Tetragonal BaFe2PbO6 from first principles

This crystal was built from SrFe2PbO6 (P4/mmm; itself made from SrFeO3 by substitution) by replacing Sr by Ba.

Method
The geometry is from PBE (Quantum ESPRESSO, 40 Ry cutoff) under symmetry constraints. Single-point runs followed with r2SCAN (VASP). Values from the machine-learned potential PET-OMat-S follow a separate relaxation.

Computing times, on virtual CPUs of a shared server
Method | k-points | One run
PBE (Quantum ESPRESSO) | 8×8×4 | 1.9 min on 6 CPUs
r2SCAN (VASP) | 8×8×4 | not given
PET-OMat-S | n/a | under 1 s on 1 CPU
One run is the wall time to compute the 10-atom cell from scratch, at fixed geometry with those k-points, plus any analysis of its bands, orbitals and charges, which differs between methods.

The density of states is a broadened average over interpolated bands, and can be 20% or more from the value at the Fermi level itself. PBE often misses the gap of magnetic compounds like this one. Bulk BaFe2PbO6 was computed with parallel spins. At its relaxed geometry under PBE, one antiparallel start ends about 230 meV per magnetic atom higher, and no other order was tried.

Properties
Property | Method and value
Formation energy (eV/atom) | PBE gives −1.521
Spin moment per atom (μB) | PBE gives 0.74, r2SCAN gives 0.79
Volume per atom (Å³) | PBE gives 12.12, PET-OMat-S gives 12.58
Bulk modulus (GPa) | PET-OMat-S gives 123
Density of states at E_F (states/eV per atom) | PBE gives 0.22, r2SCAN gives 0.14

It has no band gap in PBE, and the states at the Fermi level are mainly Fe d and O p.

Stability
At 0 K, PET-OMat-S finds a vibration that is very soft or unstable.

Structure
The crystal is tetragonal (P4/mmm). Its primitive cell in extended XYZ format, in Å:
10
Lattice="3.9331 0 0 0 3.9331 0 0 0 7.8319" pbc="T T T"
O 1.967 1.967 0
O 0 1.967 2.006
O 1.967 0 2.006
O 1.967 1.967 3.916
O 0 1.967 5.826
O 1.967 0 5.826
Fe 1.967 1.967 1.988
Fe 1.967 1.967 5.844
Ba 0 0 0
Pb 0 0 3.916